Relaxed structures from a DFT study of Ti on Zr's site in HfZrO4 (Cmmm)

They can include metastable forms and reference structures, such as a clean host or a free molecule. Learned potentials proposed many of the starting structures, and made any amorphous part.

A periodic cell (Hf12O48TiZr11, charge +2), relaxed in HSE06:
72
Lattice="6.855 -6.8707 0 -6.855 -6.8707 0 0 0 -9.7154" pbc="T T T"
O -1.384 -10.255 -9.687
O 1.322 -10.28 -9.71
Hf 0.009 -6.863 -9.697
O 4.757 -6.872 -9.704
Hf 6.758 -6.931 -9.69
O 2.113 -6.845 -9.709
O -1.357 -3.424 -9.705
O -2.093 -6.75 -9.593
O -4.611 -7.276 -9.482
O -3.962 -8.364 -8.738
O 0.039 -12.424 -8.131
Zr -0.009 -10.306 -8.095
O 3.418 -8.961 -8.077
O 0.037 -8.198 -8.09
Zr 3.416 -6.862 -8.077
O 0.042 -5.539 -8.072
O -3.454 -4.797 -8.112
O 3.418 -4.642 -8.105
Zr -0.002 -3.447 -8.098
O -0.038 -1.341 -8.067
Ti -3.264 -6.626 -7.99
O -2.107 -6.891 -6.597
O -4.661 -6.817 -6.582
O -1.385 -10.279 -6.491
O 1.323 -10.312 -6.471
Hf 3.413 -10.305 -6.457
Hf -6.787 -6.855 -6.485
Hf 0.058 -6.875 -6.476
O 2.135 -6.842 -6.452
O 4.792 -6.819 -6.483
O -1.348 -3.454 -6.478
O 1.358 -3.413 -6.48
Hf 3.409 -3.626 -6.318
O 0.051 -12.413 -4.851
O -3.433 -9.002 -4.891
O -0.001 -8.2 -4.865
Zr -3.478 -6.893 -4.883
O 0.003 -5.544 -4.866
O -3.433 -4.795 -4.865
Zr -0.017 -3.428 -4.857
O 0.055 -1.312 -4.857
Zr -0.011 -10.305 -4.85
O 3.433 -9.011 -4.845
Zr 3.517 -6.957 -4.84
O 3.429 -4.813 -4.797
O -2.072 -6.877 -3.268
Hf -3.443 -10.259 -3.211
O -1.346 -10.336 -3.232
O 1.318 -10.298 -3.227
Hf -6.792 -6.863 -3.214
O -4.69 -6.88 -3.209
Hf 0.048 -6.871 -3.246
O 2.128 -6.892 -3.245
O 4.799 -6.868 -3.211
Hf -3.451 -3.501 -3.226
O -1.358 -3.449 -3.249
O 1.327 -3.44 -3.237
O -3.393 -8.951 -1.655
Zr -0.02 -10.305 -1.605
O 3.428 -8.985 -1.629
O -0.038 -8.193 -1.607
Zr -3.232 -6.868 -1.636
Zr 3.415 -6.89 -1.632
O -0.03 -5.556 -1.628
O -3.469 -4.8 -1.574
O 3.413 -4.745 -1.617
Zr -0.033 -3.453 -1.625
O 0.018 -1.337 -1.609
O 0.092 -12.436 -1.548
Hf 3.378 -3.454 -0.079
Hf 3.412 -10.256 -0.01
O 1.305 -3.486 -0.026

A periodic cell (Hf12O48TiZr11), relaxed in HSE06:
72
Lattice="6.855 -6.8707 0 -6.855 -6.8707 0 0 0 -9.7154" pbc="T T T"
Hf -3.426 -10.277 -9.713
Hf -6.832 -6.869 -9.708
Hf -0.029 -6.869 -9.705
Hf -3.426 -3.482 -9.704
O -4.718 -6.873 -9.611
O -2.133 -6.875 -9.62
O -0.013 -12.409 -8.099
Zr 0.002 -10.305 -8.1
O 3.428 -9.001 -8.099
O -3.426 -8.894 -8.1
O 0.017 -8.204 -8.099
Ti -3.439 -6.898 -8.091
Zr 3.423 -6.876 -8.103
O 0.015 -5.538 -8.099
O -3.425 -4.839 -8.101
O 3.43 -4.74 -8.1
Zr 0 -3.432 -8.1
O -0.013 -1.332 -8.099
O -4.715 -6.874 -6.592
O -2.134 -6.874 -6.582
Hf -3.426 -10.28 -6.486
O -1.333 -10.295 -6.481
O 1.335 -10.317 -6.48
Hf -6.838 -6.869 -6.492
Hf -0.02 -6.87 -6.493
O 2.088 -6.87 -6.482
O 4.771 -6.871 -6.485
Hf -3.426 -3.482 -6.495
O -1.332 -3.445 -6.479
O 1.337 -3.425 -6.481
O 0.03 -12.415 -4.87
Zr 0.002 -10.305 -4.863
O -3.427 -8.967 -4.858
O 3.429 -8.987 -4.875
O -0.024 -8.197 -4.869
Zr -3.419 -6.873 -4.892
Zr 3.432 -6.878 -4.866
O -0.026 -5.544 -4.869
O -3.426 -4.778 -4.856
O 3.43 -4.757 -4.876
Zr 0.003 -3.435 -4.863
O 0.031 -1.326 -4.869
O -1.332 -10.321 -3.243
O 1.335 -10.293 -3.242
Hf 3.429 -10.294 -3.241
Hf -6.833 -6.87 -3.242
O -4.744 -6.872 -3.242
O -2.105 -6.873 -3.242
Hf -0.011 -6.871 -3.241
O 2.092 -6.87 -3.243
O 4.77 -6.872 -3.243
O 1.335 -3.451 -3.242
O -1.331 -3.421 -3.243
Hf 3.429 -3.448 -3.24
O 0.029 -12.415 -1.616
Zr 0.002 -10.304 -1.62
O -3.427 -8.968 -1.628
O 3.429 -8.987 -1.611
O -0.023 -8.197 -1.618
Zr -3.422 -6.872 -1.582
Zr 3.43 -6.878 -1.616
O -0.025 -5.544 -1.618
O -3.426 -4.778 -1.629
O 3.43 -4.757 -1.61
Zr 0.002 -3.435 -1.62
O 0.029 -1.326 -1.617
O -1.333 -10.295 -0.003
O 1.335 -10.318 -0.004
O 2.088 -6.87 -0.002
O 4.77 -6.872 0
O -1.332 -3.445 -0.005
O 1.336 -3.424 -0.002

A periodic cell (Hf12O48TiZr11, charge -1, net moment 1 μB), relaxed in HSE06:
72
Lattice="6.855 -6.8707 0 -6.855 -6.8707 0 0 0 -9.7154" pbc="T T T"
Hf -3.428 -10.267 -9.703
Hf -6.815 -6.871 -9.712
Hf -0.04 -6.871 -9.712
O 2.091 -6.871 -9.714
O 4.764 -6.872 -9.714
Hf -3.428 -3.486 -9.701
O -0.017 -12.407 -8.098
Zr 0 -10.307 -8.098
O 3.427 -8.999 -8.098
O -3.428 -8.924 -8.098
O 0.017 -8.206 -8.098
Ti -3.428 -6.89 -8.098
Zr 3.428 -6.877 -8.099
O 0.017 -5.536 -8.098
O -3.428 -4.813 -8.099
O 3.427 -4.745 -8.098
Zr 0 -3.436 -8.099
O -0.017 -1.335 -8.097
Hf -3.428 -10.266 -6.493
O -1.333 -10.293 -6.479
O 1.331 -10.321 -6.477
Hf -6.813 -6.871 -6.485
O -4.77 -6.872 -6.465
O -2.086 -6.872 -6.465
Hf -0.04 -6.871 -6.484
O 2.092 -6.871 -6.483
O 4.763 -6.872 -6.483
Hf -3.429 -3.488 -6.496
O -1.332 -3.449 -6.478
O 1.331 -3.423 -6.478
O -0.008 -12.408 -4.859
Zr 0 -10.307 -4.86
O 3.427 -8.986 -4.873
O 0.007 -8.205 -4.857
Zr -3.427 -6.874 -4.903
Zr 3.429 -6.876 -4.869
O 0.006 -5.537 -4.858
O 3.428 -4.757 -4.876
Zr -0.001 -3.436 -4.86
O -0.008 -1.334 -4.859
O -3.428 -8.981 -4.848
O -3.427 -4.765 -4.848
O -1.334 -10.309 -3.24
O 1.333 -10.305 -3.241
Hf 3.427 -10.293 -3.24
Hf -6.836 -6.871 -3.241
O -4.771 -6.872 -3.242
O -2.085 -6.873 -3.24
Hf -0.019 -6.87 -3.24
O 2.097 -6.87 -3.24
O 4.758 -6.871 -3.24
O -1.333 -3.434 -3.24
O 1.333 -3.439 -3.24
Hf 3.427 -3.449 -3.241
O -0.007 -12.408 -1.623
Zr 0.001 -10.307 -1.62
O -3.428 -8.982 -1.632
O 3.426 -8.985 -1.608
O 0.006 -8.205 -1.623
Zr -3.429 -6.873 -1.58
Zr 3.428 -6.876 -1.611
O 0.005 -5.537 -1.622
O -3.427 -4.765 -1.633
O 3.427 -4.756 -1.606
Zr -0.001 -3.435 -1.62
O -0.007 -1.334 -1.623
O -1.333 -10.292 -0.003
O 1.331 -10.32 -0.003
O -4.769 -6.873 -0.015
O -2.088 -6.873 -0.014
O -1.333 -3.449 -0.003
O 1.332 -3.423 -0.003

A periodic cell (Hf12O48TiZr11, charge -2, net moment 2 μB), relaxed in HSE06:
72
Lattice="6.855 -6.8707 0 -6.855 -6.8707 0 0 0 -9.7154" pbc="T T T"
Hf -3.425 -10.274 -9.7
Hf -3.425 -3.47 -9.7
O -0.02 -12.406 -8.1
Zr 0.001 -10.308 -8.1
O -3.425 -9.029 -8.1
O 3.43 -8.972 -8.1
O 0.023 -8.21 -8.099
Ti -3.424 -6.872 -8.1
Zr 3.429 -6.872 -8.098
O 0.023 -5.534 -8.1
O 3.43 -4.772 -8.1
O -3.425 -4.715 -8.1
Zr 0.001 -3.436 -8.099
O -0.02 -1.339 -8.1
Hf -3.427 -10.274 -6.499
O -1.327 -10.3 -6.478
O 1.33 -10.314 -6.478
Hf -6.821 -6.872 -6.48
Hf -0.028 -6.872 -6.482
O 2.103 -6.872 -6.476
O 4.758 -6.872 -6.479
Hf -3.427 -3.47 -6.499
O -1.327 -3.444 -6.477
O 1.33 -3.43 -6.478
O -4.822 -6.872 -6.406
O -2.025 -6.872 -6.389
O -0.028 -12.403 -4.853
Zr 0.001 -10.307 -4.861
O -3.429 -8.991 -4.856
O 3.43 -8.977 -4.857
O 0.035 -8.212 -4.854
Zr -3.427 -6.872 -4.924
Zr 3.431 -6.872 -4.865
O 0.035 -5.532 -4.854
O -3.429 -4.754 -4.856
O 3.431 -4.767 -4.857
Zr 0.001 -3.438 -4.859
O -0.028 -1.341 -4.853
O -1.331 -10.294 -3.242
O 1.335 -10.32 -3.241
Hf 3.429 -10.297 -3.242
Hf -6.827 -6.872 -3.241
O -4.777 -6.872 -3.238
O -2.076 -6.872 -3.247
Hf -0.026 -6.872 -3.243
O 2.095 -6.872 -3.244
O 4.763 -6.872 -3.241
O -1.332 -3.45 -3.243
O 1.335 -3.424 -3.242
Hf 3.43 -3.447 -3.242
O -0.032 -12.402 -1.631
Zr 0.003 -10.308 -1.623
O -3.423 -8.991 -1.628
O 3.427 -8.977 -1.627
O 0.032 -8.211 -1.631
Zr -3.427 -6.872 -1.562
Zr 3.427 -6.872 -1.62
O 0.031 -5.533 -1.631
O -3.423 -4.753 -1.628
O 3.427 -4.768 -1.627
Zr 0.003 -3.436 -1.625
O -0.032 -1.342 -1.63
O -4.827 -6.872 -0.095
O -2.029 -6.872 -0.083
O -1.327 -10.301 -0.006
O 1.33 -10.315 -0.006
Hf -6.824 -6.872 -0.004
Hf -0.031 -6.872 -0.002
O 2.102 -6.872 -0.004
O 4.754 -6.872 -0.006
O -1.326 -3.443 -0.006
O 1.329 -3.429 -0.006

A periodic cell (Hf12O48TiZr11, charge +1, net moment 1 μB), relaxed in HSE06:
72
Lattice="6.855 -6.8707 0 -6.855 -6.8707 0 0 0 -9.7154" pbc="T T T"
O -1.355 -10.282 -9.701
Hf -6.836 -6.869 -9.705
Hf -0.022 -6.869 -9.705
O 1.359 -3.411 -9.7
O -4.709 -6.86 -9.586
O -2.142 -6.86 -9.592
O -0.018 -12.402 -8.1
Zr 0.013 -10.303 -8.1
O 3.428 -9.003 -8.1
O -3.426 -8.888 -8.1
O 0.022 -8.202 -8.1
Zr 3.425 -6.893 -8.1
Ti -3.434 -6.659 -8.094
O 0.02 -5.531 -8.1
O -3.426 -4.807 -8.099
O 3.429 -4.76 -8.1
Zr -0.011 -3.433 -8.099
O -0.019 -1.332 -8.099
O -4.708 -6.858 -6.615
O -2.143 -6.86 -6.61
O -1.356 -10.282 -6.499
O 1.337 -10.31 -6.477
Hf 3.429 -10.298 -6.46
Hf -6.839 -6.869 -6.495
Hf -0.019 -6.869 -6.495
O 2.092 -6.875 -6.476
O 4.765 -6.875 -6.477
O -1.334 -3.439 -6.477
O 1.358 -3.412 -6.499
Hf 3.429 -3.541 -6.417
O 0.024 -12.409 -4.872
Zr 0 -10.299 -4.861
O -3.427 -8.992 -4.881
O 3.429 -9.006 -4.854
O -0.037 -8.194 -4.87
Zr -3.423 -6.893 -4.902
Zr 3.43 -6.913 -4.854
O -0.022 -5.538 -4.872
O -3.426 -4.791 -4.874
Zr 0.003 -3.429 -4.861
O 0.04 -1.323 -4.871
O 3.429 -4.786 -4.834
Hf -3.426 -10.277 -3.242
O -1.336 -10.315 -3.242
O 1.331 -10.3 -3.242
Hf -6.833 -6.864 -3.242
O -4.739 -6.883 -3.242
O -2.113 -6.883 -3.242
Hf -0.015 -6.864 -3.242
O 2.089 -6.893 -3.242
O 4.77 -6.893 -3.242
Hf -3.426 -3.49 -3.242
O -1.328 -3.429 -3.242
O 1.339 -3.444 -3.242
O 0.024 -12.409 -1.612
Zr -0.001 -10.299 -1.623
O -3.427 -8.992 -1.604
O 3.429 -9.006 -1.63
O -0.036 -8.194 -1.614
Zr -3.424 -6.893 -1.573
Zr 3.429 -6.913 -1.629
O -0.021 -5.538 -1.613
O -3.427 -4.791 -1.61
O 3.429 -4.786 -1.65
Zr 0.003 -3.428 -1.623
O 0.04 -1.323 -1.614
Hf 3.429 -3.541 -0.067
O 1.337 -10.31 -0.007
Hf 3.428 -10.299 -0.023
O 2.092 -6.875 -0.007
O 4.765 -6.875 -0.006
O -1.334 -3.439 -0.007

A periodic cell (Hf12O48TiZr11, charge +2), relaxed in DD-RSH-CAM:
72
Lattice="6.855 -6.8707 0 -6.855 -6.8707 0 0 0 -9.7154" pbc="T T T"
O -1.375 -10.255 -9.689
O 1.321 -10.289 -9.709
Hf 0.005 -6.861 -9.696
O 4.747 -6.875 -9.705
Hf 6.745 -6.93 -9.688
O 2.115 -6.848 -9.708
O -1.347 -3.426 -9.704
O -2.096 -6.742 -9.6
O -4.598 -7.266 -9.479
O -3.954 -8.339 -8.749
O 0.029 -12.425 -8.129
Zr -0.009 -10.305 -8.095
O 3.42 -8.967 -8.078
O 0.033 -8.195 -8.089
Zr 3.411 -6.872 -8.076
O 0.044 -5.542 -8.073
O -3.447 -4.793 -8.11
O 3.418 -4.632 -8.103
Zr 0.001 -3.447 -8.094
O -0.037 -1.34 -8.069
Ti -3.268 -6.623 -7.995
O -2.113 -6.884 -6.603
O -4.659 -6.81 -6.576
O -1.375 -10.288 -6.487
O 1.321 -10.314 -6.472
Hf 3.416 -10.305 -6.456
Hf -6.792 -6.855 -6.488
Hf 0.055 -6.874 -6.474
O 2.137 -6.847 -6.455
O 4.78 -6.827 -6.483
O -1.34 -3.452 -6.477
O 1.355 -3.42 -6.476
Hf 3.412 -3.632 -6.311
O 0.043 -12.417 -4.852
O -3.43 -9.005 -4.886
O -0.003 -8.2 -4.866
Zr -3.478 -6.892 -4.883
O 0.001 -5.546 -4.864
O -3.429 -4.791 -4.864
Zr -0.015 -3.428 -4.856
O 0.05 -1.309 -4.861
Zr -0.006 -10.306 -4.848
O 3.433 -9.014 -4.848
Zr 3.514 -6.96 -4.837
O 3.432 -4.817 -4.792
O -2.076 -6.877 -3.261
Hf -3.438 -10.262 -3.212
O -1.338 -10.332 -3.231
O 1.317 -10.303 -3.226
Hf -6.798 -6.865 -3.215
O -4.692 -6.878 -3.216
Hf 0.044 -6.873 -3.248
O 2.128 -6.896 -3.244
O 4.789 -6.877 -3.21
Hf -3.446 -3.496 -3.229
O -1.35 -3.446 -3.247
O 1.325 -3.436 -3.237
O -3.391 -8.953 -1.657
O 0.077 -12.439 -1.553
Zr -0.016 -10.303 -1.604
O 3.425 -8.99 -1.626
O -0.034 -8.19 -1.606
Zr -3.24 -6.867 -1.64
Zr 3.408 -6.895 -1.632
O -0.02 -5.556 -1.629
O -3.461 -4.793 -1.58
O 3.41 -4.743 -1.615
Zr -0.028 -3.452 -1.625
O 0.016 -1.334 -1.607
Hf 3.38 -3.456 -0.084
Hf 3.417 -10.259 -0.01
O 1.304 -3.476 -0.024

A periodic cell (Hf12O48TiZr11), relaxed in DD-RSH-CAM:
72
Lattice="6.855 -6.8707 0 -6.855 -6.8707 0 0 0 -9.7154" pbc="T T T"
Hf -3.426 -10.272 -9.711
Hf -6.832 -6.871 -9.704
Hf -0.027 -6.87 -9.704
Hf -3.426 -3.483 -9.705
O -4.708 -6.874 -9.607
O -2.141 -6.874 -9.616
O -0.015 -12.41 -8.1
Zr 0.002 -10.305 -8.098
O 3.429 -9.007 -8.1
O -3.426 -8.887 -8.1
O 0.019 -8.201 -8.1
Ti -3.437 -6.895 -8.092
Zr 3.425 -6.876 -8.1
O 0.017 -5.541 -8.101
O -3.425 -4.842 -8.1
O 3.429 -4.734 -8.1
Zr 0.001 -3.435 -8.099
O -0.015 -1.333 -8.1
O -4.705 -6.874 -6.598
O -2.144 -6.874 -6.587
Hf -3.426 -10.274 -6.486
O -1.329 -10.294 -6.481
O 1.331 -10.318 -6.48
Hf -6.836 -6.871 -6.496
Hf -0.022 -6.87 -6.493
O 2.092 -6.871 -6.484
O 4.766 -6.871 -6.484
Hf -3.426 -3.482 -6.492
O -1.327 -3.447 -6.48
O 1.331 -3.425 -6.482
O 0.03 -12.419 -4.871
Zr 0.002 -10.306 -4.864
O -3.427 -8.967 -4.858
O 3.429 -8.99 -4.872
O -0.025 -8.195 -4.868
Zr -3.421 -6.873 -4.889
Zr 3.43 -6.877 -4.869
O -0.027 -5.547 -4.869
O -3.426 -4.778 -4.858
O 3.43 -4.752 -4.875
Zr 0.002 -3.435 -4.864
O 0.03 -1.323 -4.87
O -1.327 -10.32 -3.243
O 1.33 -10.294 -3.243
Hf 3.43 -10.299 -3.242
Hf -6.836 -6.872 -3.242
O -4.745 -6.872 -3.242
O -2.106 -6.873 -3.242
Hf -0.009 -6.87 -3.242
O 2.098 -6.871 -3.242
O 4.762 -6.871 -3.243
O -1.326 -3.422 -3.242
O 1.33 -3.45 -3.242
Hf 3.429 -3.444 -3.241
O 0.029 -12.419 -1.614
Zr 0.002 -10.306 -1.621
O -3.426 -8.968 -1.626
O 3.429 -8.991 -1.613
O -0.024 -8.195 -1.617
Zr -3.423 -6.872 -1.586
Zr 3.43 -6.877 -1.615
O -0.026 -5.547 -1.616
O -3.426 -4.777 -1.626
O 3.43 -4.751 -1.61
Zr 0.001 -3.435 -1.621
O 0.029 -1.323 -1.615
O -1.328 -10.293 -0.003
O 1.33 -10.318 -0.004
O 2.095 -6.871 0
O 4.764 -6.871 0
O -1.327 -3.448 -0.004
O 1.331 -3.424 -0.003

A periodic cell (Hf12O48TiZr11, charge -1, net moment 1 μB), relaxed in DD-RSH-CAM:
72
Lattice="6.855 -6.8707 0 -6.855 -6.8707 0 0 0 -9.7154" pbc="T T T"
Hf -3.427 -10.269 -9.71
Hf -6.818 -6.871 -9.714
Hf -0.038 -6.872 -9.714
O 4.755 -6.872 -9.714
Hf -3.428 -3.481 -9.703
O -0.009 -12.411 -8.098
Zr 0 -10.307 -8.098
O 3.427 -9.001 -8.098
O -3.428 -8.937 -8.098
O 0.009 -8.203 -8.098
Ti -3.427 -6.887 -8.1
Zr 3.427 -6.874 -8.096
O 0.009 -5.54 -8.098
O -3.428 -4.803 -8.098
O 3.427 -4.739 -8.099
Zr -0.001 -3.437 -8.098
O -0.009 -1.333 -8.098
Hf -3.428 -10.271 -6.487
O -1.327 -10.294 -6.479
O 1.327 -10.321 -6.479
Hf -6.817 -6.871 -6.483
O -4.767 -6.873 -6.461
O -2.088 -6.873 -6.462
Hf -0.038 -6.872 -6.482
O 2.098 -6.871 -6.481
O 4.756 -6.872 -6.482
Hf -3.428 -3.481 -6.492
O -1.327 -3.449 -6.479
O 1.327 -3.423 -6.479
O -0.005 -12.411 -4.858
Zr -0.001 -10.307 -4.86
O 3.427 -8.986 -4.87
O 0.005 -8.203 -4.858
Zr -3.427 -6.873 -4.902
Zr 3.428 -6.875 -4.868
O 0.004 -5.54 -4.858
O 3.427 -4.757 -4.871
Zr -0.001 -3.436 -4.86
O -0.005 -1.333 -4.858
O -3.428 -8.983 -4.848
O -3.428 -4.761 -4.849
O -1.328 -10.31 -3.241
O 1.328 -10.305 -3.24
Hf 3.427 -10.292 -3.241
Hf -6.839 -6.871 -3.241
O -4.765 -6.872 -3.24
O -2.091 -6.872 -3.24
Hf -0.016 -6.871 -3.24
O 2.099 -6.872 -3.241
O 4.755 -6.872 -3.241
Hf 3.427 -3.451 -3.24
O -1.328 -3.434 -3.24
O 1.328 -3.439 -3.241
O -0.005 -12.411 -1.622
Zr -0.001 -10.307 -1.621
O -3.428 -8.983 -1.633
O 3.427 -8.987 -1.611
O 0.005 -8.203 -1.623
Zr -3.428 -6.872 -1.579
Zr 3.427 -6.875 -1.614
O 0.004 -5.54 -1.622
O -3.428 -4.76 -1.632
O 3.427 -4.757 -1.61
Zr 0 -3.436 -1.621
O -0.006 -1.333 -1.623
O -1.327 -10.294 -0.001
O 1.327 -10.32 -0.002
O -4.768 -6.873 -0.019
O -2.088 -6.873 -0.018
O 2.099 -6.872 0.001
O -1.327 -3.449 -0.002
O 1.327 -3.423 -0.001

A periodic cell (Hf12O48TiZr11, charge -2, net moment 2 μB), relaxed in DD-RSH-CAM:
72
Lattice="6.855 -6.8707 0 -6.855 -6.8707 0 0 0 -9.7154" pbc="T T T"
Hf -3.425 -10.277 -9.699
Hf -3.425 -3.467 -9.699
O -0.011 -12.408 -8.1
Zr 0.001 -10.308 -8.1
O -3.426 -9.042 -8.1
O 3.429 -8.969 -8.1
O 0.014 -8.207 -8.1
Ti -3.426 -6.872 -8.099
Zr 3.43 -6.872 -8.101
O 0.014 -5.537 -8.1
O 3.429 -4.775 -8.1
O -3.426 -4.702 -8.1
Zr 0.001 -3.436 -8.1
O -0.011 -1.336 -8.1
Hf -3.427 -10.277 -6.5
O -1.322 -10.304 -6.478
O 1.325 -10.311 -6.479
Hf -6.82 -6.872 -6.48
Hf -0.03 -6.872 -6.48
O 2.107 -6.872 -6.478
O 4.752 -6.872 -6.479
Hf -3.427 -3.467 -6.501
O -1.322 -3.44 -6.478
O 1.325 -3.433 -6.479
O -4.822 -6.872 -6.38
O -2.028 -6.872 -6.376
O -0.031 -12.405 -4.853
Zr 0.001 -10.307 -4.861
O -3.427 -8.997 -4.857
O 3.43 -8.978 -4.855
O 0.036 -8.21 -4.852
Zr -3.423 -6.872 -4.918
Zr 3.429 -6.872 -4.864
O 0.036 -5.534 -4.852
O 3.43 -4.766 -4.855
O -3.427 -4.747 -4.857
Zr 0.001 -3.438 -4.862
O -0.031 -1.339 -4.853
O -1.326 -10.295 -3.243
O 1.329 -10.32 -3.241
Hf 3.429 -10.3 -3.242
Hf -6.829 -6.872 -3.243
O -4.771 -6.872 -3.241
O -2.08 -6.872 -3.243
Hf -0.023 -6.872 -3.241
O 2.099 -6.872 -3.242
O 4.759 -6.872 -3.242
O -1.325 -3.449 -3.243
O 1.328 -3.424 -3.241
Hf 3.429 -3.445 -3.242
O -0.033 -12.405 -1.631
Zr 0.003 -10.308 -1.623
O -3.425 -8.997 -1.627
O 3.428 -8.978 -1.629
O 0.035 -8.21 -1.631
Zr -3.428 -6.872 -1.566
Zr 3.428 -6.872 -1.619
O 0.034 -5.534 -1.631
O 3.428 -4.766 -1.629
O -3.425 -4.747 -1.627
Zr 0.003 -3.436 -1.622
O -0.033 -1.339 -1.632
O -4.824 -6.872 -0.108
O -2.03 -6.872 -0.104
O -1.322 -10.304 -0.005
O 1.325 -10.311 -0.005
Hf -6.822 -6.872 -0.004
Hf -0.032 -6.872 -0.004
O 2.106 -6.872 -0.006
O 4.752 -6.872 -0.007
O -1.322 -3.44 -0.005
O 1.325 -3.433 -0.005

A periodic cell (Hf12O48TiZr11, charge +1, net moment 1 μB), relaxed in DD-RSH-CAM:
72
Lattice="6.855 -6.8707 0 -6.855 -6.8707 0 0 0 -9.7154" pbc="T T T"
O -1.354 -10.286 -9.702
Hf -6.834 -6.868 -9.703
Hf -0.023 -6.868 -9.704
O 1.357 -3.416 -9.702
O -4.702 -6.849 -9.582
O -2.15 -6.849 -9.588
O -0.019 -12.403 -8.1
Zr 0.01 -10.304 -8.1
O 3.428 -9.006 -8.1
O -3.426 -8.884 -8.1
O 0.018 -8.2 -8.1
Zr 3.425 -6.895 -8.1
Ti -3.434 -6.643 -8.094
O 0.021 -5.533 -8.1
O -3.427 -4.801 -8.099
O 3.428 -4.759 -8.1
Zr -0.007 -3.433 -8.099
O -0.015 -1.33 -8.099
O -4.7 -6.848 -6.619
O -2.151 -6.85 -6.614
O -1.354 -10.286 -6.497
O 1.331 -10.309 -6.478
Hf 3.429 -10.299 -6.46
Hf -6.837 -6.868 -6.496
Hf -0.021 -6.868 -6.496
O 2.097 -6.875 -6.476
O 4.76 -6.875 -6.477
O -1.328 -3.438 -6.478
O 1.356 -3.416 -6.497
Hf 3.429 -3.552 -6.412
O 0.023 -12.412 -4.871
Zr 0 -10.299 -4.861
O -3.427 -8.997 -4.883
O 3.429 -9.009 -4.854
O -0.037 -8.192 -4.871
Zr -3.423 -6.893 -4.904
Zr 3.43 -6.918 -4.853
O -0.02 -5.541 -4.871
O -3.426 -4.788 -4.873
Zr 0.003 -3.429 -4.861
O 0.04 -1.321 -4.872
O 3.429 -4.785 -4.831
Hf -3.426 -10.273 -3.242
O -1.333 -10.313 -3.242
O 1.326 -10.301 -3.242
Hf -6.833 -6.866 -3.242
O -4.734 -6.884 -3.243
O -2.118 -6.884 -3.242
Hf -0.016 -6.866 -3.242
O 2.094 -6.895 -3.242
O 4.764 -6.896 -3.242
Hf -3.426 -3.489 -3.242
O -1.323 -3.43 -3.242
O 1.335 -3.443 -3.242
O 3.429 -4.785 -1.653
O 0.023 -12.412 -1.613
Zr 0 -10.3 -1.623
O -3.427 -8.997 -1.601
O 3.429 -9.009 -1.629
O -0.037 -8.192 -1.613
Zr -3.424 -6.893 -1.571
Zr 3.429 -6.918 -1.629
O -0.02 -5.541 -1.614
O -3.427 -4.788 -1.611
Zr 0.002 -3.429 -1.623
O 0.04 -1.321 -1.613
Hf 3.428 -3.552 -0.072
O 1.331 -10.309 -0.005
Hf 3.428 -10.3 -0.023
O 2.098 -6.875 -0.007
O 4.76 -6.875 -0.007
O -1.328 -3.438 -0.006
